Mg2HgZnS4 (Cm)

Mg2HgZnS4 was modelled from Cd2HgZnTe4 (Cm; itself made from CdTe by substitution) by replacing Te by S, then replacing Cd by Mg.

We optimised the atoms and lattice with plane-wave PBEsol, keeping the symmetry. We then ran the hybrid PBE0 on the result. For comparison we relaxed it with the machine-learned potential MACE-MPA-0.

Computing times, on virtual CPUs of a shared Intel Xeon (Granite Rapids) server
Method | k-points | One run
PBEsol | 7×4×7 | 4.2 min on 2 CPUs
r2SCAN+rVV10 | 7×4×7 | 6.1 min on 2 CPUs
PBE0 | 4×2×4 | 4.7 min on 6 CPUs
MACE-MPA-0 | n/a | under 1 s on 1 CPU
One run is the wall time to compute the 16-atom cell from scratch, at fixed geometry with those k-points, plus any analysis of its bands, orbitals and charges, which differs between methods.

A machine-learned potential finds that this structure, once disturbed, distorts and gains at least 37 meV per atom. Spin-orbit coupling is left out of the properties listed below, though the crystal holds Hg. The formation energy's elemental references include the S8 molecule.

The crystal is monoclinic (Cm). Its primitive cell in fractional coordinates:
a, b, c = 3.765, 6.926, 12.804 Å; α, β, γ = 87.85°, 98.45°, 90°
Zn 0.1108 0.2632 0.2216
Zn 0.2343 0.5623 0.4685
Mg 0.5045 0.4608 0.009
Mg 0.7386 0.0712 0.4772
Mg 0.3689 0.2422 0.7378
Mg 0.8668 0.7179 0.7335
S 0.0691 0.5696 0.1382
S 0.5704 0.1265 0.1407
S 0.2013 0.2535 0.4025
S 0.8339 0.0549 0.6678
S 0.4476 0.7659 0.8953
S 0.7062 0.7383 0.4124
S 0.3246 0.5578 0.6492
S 0.9446 0.3358 0.8892
Hg 0.9697 0.993 0.9394
Hg 0.6089 0.787 0.2178

Method | Band gap (eV) | Formation energy (eV/atom) | Volume per atom (Å³) | Harmonic-mean electron mass (m_e)
PBEsol | 1.21 | −0.914 | 20.62 | 0.391
PBE0 | 2.92 | n/a | n/a | n/a
MACE-MPA-0 | n/a | −0.884 | 21.61 | n/a

In PBEsol the gap is indirect; the valence edge is mainly S p; the conduction edge is mainly Hg s and S p.

At 0 K, MACE-MPA-0 finds it unstable, with imaginary vibration at the zone centre (down to 34i cm⁻¹).